Hexagonal Sr5Ga5Sn from first principles

The starting structure is a calculated one from the Alexandria database (agm002151283).

Method
VASP relaxed the cell in r2SCAN, with PBE PAW potentials (Ga_d, Sr_sv, Sn_d), a 450 eV cutoff, Gaussian smearing of 0.1 eV. That geometry also served for WC (GPAW). A copy was also relaxed with PBEsol (VASP) and the machine-learned potential PET-MAD-S 1.6.

Computing times, on virtual CPUs of a shared Intel Xeon server
Method | k-points | One run
r2SCAN (VASP) | 7×7×3 | not given
r2SCAN (GPAW) | 7×7×3 | 2 min on 6 CPUs
PBEsol (VASP) | 7×7×3 | not given
WC (GPAW) | 7×7×3 | 1.9 min on 2 CPUs
r2SCAN+rVV10 (VASP) | 7×7×3 | not given
MS-PBEl (VASP) | 7×7×3 | not given
PET-MAD-S 1.6 | n/a | under 1 s on 1 CPU
One run is the wall time to compute the 11-atom cell from scratch, at fixed geometry with those k-points, plus any analysis of its bands, orbitals and charges, which differs between methods.

The density of states is a broadened average over interpolated bands, and can be 20% or more from the value at the Fermi level itself. The k-mesh alone can make changes of about 3% in the density of states, so its trend here is hardly resolved.

Structure
{"space_group": "P-6m2 (No. 187)", "abc_angstrom": [5.77, 5.77, 10.518], "angles": [90, 90, 120], "sites": [["Ga", "2i", 0.6667, 0.3333, 0.3119], ["Ga", "3k", 0.0207, 0.5104, 0.5], ["Sr", "1e", 0.6667, 0.3333, 0], ["Sr", "2g", 0, 0, 0.3299], ["Sr", "2h", 0.3333, 0.6667, 0.1998], ["Sn", "1a", 0, 0, 0]]}

Properties
Property | Method and value
Formation energy (eV/atom) | r2SCAN gives −0.572, PBEsol gives −0.523, PET-MAD-S 1.6 gives −0.596
Volume per atom (Å³) | r2SCAN gives 27.57, PBEsol gives 26.72, PET-MAD-S 1.6 gives 27.65
Bulk modulus (GPa) | PET-MAD-S 1.6 gives 37
Density of states within 0.4 eV of E_F (states/eV per atom) | r2SCAN gives 0.33, PBEsol gives 0.37, WC gives 0.38

It has no band gap in r2SCAN, and the states at the Fermi level are mainly Ga p and Sr d.

Stability
At 0 K, PET-MAD-S 1.6 finds no imaginary vibration in a supercell of 44 atoms.